Relaxed structures: Zr2VTe6

Sheets with different numbers of layers were taken from layered Zr2VTe6, stacked as in the bulk. Each sheet stands free in vacuum, and its atoms and in-plane lattice relaxed.

Zr2VTe6 (C2/m), spin-polarized, relaxed in r2SCAN+D3(BJ):
{"group": "C2/m", "cell": {"a": 14.874, "b": 3.93, "c": 9.439, "beta": 108.11}, "sites": [["Te", "4i", 0.0182, 0, 0.3014], ["Te", "4i", 0.1347, 0.5, 0.0158], ["Te", "4i", 0.1892, 0.5, 0.6459], ["V", "2a", 0, 0, 0], ["Zr", "4i", 0.1634, 0.5, 0.3266]]}

A sheet of Zr2VTe6 (C2/m), 1 layer, spin-polarized, relaxed in r2SCAN+D3(BJ):
9
Lattice="3.9134 0 0 -1.9567 9.9736 0 0 0 16.6178" pbc="T T F"
Te 0 2.122 6.528
Te 1.957 5.548 6.5
Te 0 8.99 6.594
V 0 0 8.309
Zr 1.957 3.25 8.324
Zr 0 6.723 8.294
Te 1.957 0.983 10.024
Te 0 4.426 10.118
Te 1.957 7.851 10.089

A sheet of Zr2VTe6 (C2/m), 1 layer, spin-polarized, relaxed in rVV10:
9
Lattice="3.8943 0 0 -1.9472 10.0971 0 0 0 16.6178" pbc="T T F"
Te 0 2.141 6.484
Te 1.947 5.62 6.471
Te 0 9.097 6.561
V 0 0 8.309
Zr 1.947 3.289 8.307
Zr 0 6.808 8.311
Te 1.947 1 10.057
Te 0 4.477 10.147
Te 1.947 7.956 10.134

A sheet of Zr2VTe6 (C2/m), 2 layers, spin-polarized, relaxed in r2SCAN+D3(BJ):
18
Lattice="3.9145 0 0 -1.9573 9.9885 0 0 0 23.3378" pbc="T T F"
Te 0 2.123 6.519
Te 1.957 5.576 6.474
Te 0 9.036 6.608
V 0 0.019 8.345
Zr 1.957 3.28 8.29
Zr 0 6.748 8.276
Te 1.957 1.028 10.018
Te 0 4.444 10.076
Te 1.957 7.858 10.07
Te 0 2.287 13.32
Te 1.957 5.446 13.267
Te 0 8.86 13.262
Zr 0 0.036 15.048
V 1.957 3.297 14.992
Zr 0 6.556 15.062
Te 0 4.269 16.73
Te 1.957 1.193 16.819
Te 1.957 7.728 16.864

A sheet of Zr2VTe6 (C2/m), 2 layers, spin-polarized, relaxed in rVV10:
18
Lattice="3.9022 0 0 -1.9511 10.1312 0 0 0 23.3378" pbc="T T F"
Te 0 2.133 6.448
Te 1.951 5.648 6.416
Te 0 9.15 6.552
Zr 1.951 3.319 8.242
V 0 0.004 8.325
Zr 0 6.835 8.263
Te 1.951 1.043 10.025
Te 0 4.493 10.075
Te 1.951 7.961 10.09
Te 1.951 5.534 13.248
Te 0 2.32 13.312
Te 0 9.001 13.263
V 1.951 3.359 15.013
Zr 0 0.044 15.096
Zr 0 6.659 15.075
Te 0 4.344 16.785
Te 1.951 1.23 16.89
Te 1.951 7.846 16.922
